Relaxed structures: LaYN2

The Y and La atoms of LaYN2 were arranged in different patterns on the sites that they share. All patterns used one cell of 16 atoms with 8 of these sites, and the atoms and the lattice relaxed.

LaYN2 (P-1), unstable to distortion according to a learned potential, relaxed in PBE (VASP):
{"group": "P-1", "cell": {"a": 6.253, "b": 7.227, "c": 7.249, "alpha": 119.83, "beta": 90.17, "gamma": 106.78}, "sites": [["La", "1b", 0, 0, 0.5], ["La", "1g", 0, 0.5, 0.5], ["La", "2i", 0.4985, 0.9982, 0.2458], ["N", "2i", 0.2423, 0.7474, 0.8821], ["N", "2i", 0.2493, 0.2607, 0.8865], ["N", "2i", 0.2521, 0.7348, 0.3572], ["N", "2i", 0.2531, 0.2501, 0.3634], ["Y", "1a", 0, 0, 0], ["Y", "1c", 0, 0.5, 0], ["Y", "2i", 0.4905, 0.4944, 0.2414]]}

LaYN2 (R-3m), relaxed in PBE (VASP):
{"group": "R-3m", "cell": {"a": 3.603, "c": 17.766}, "sites": [["La", "3b", 0, 0, 0.5], ["N", "6c", 0, 0, 0.255], ["Y", "3a", 0, 0, 0]]}
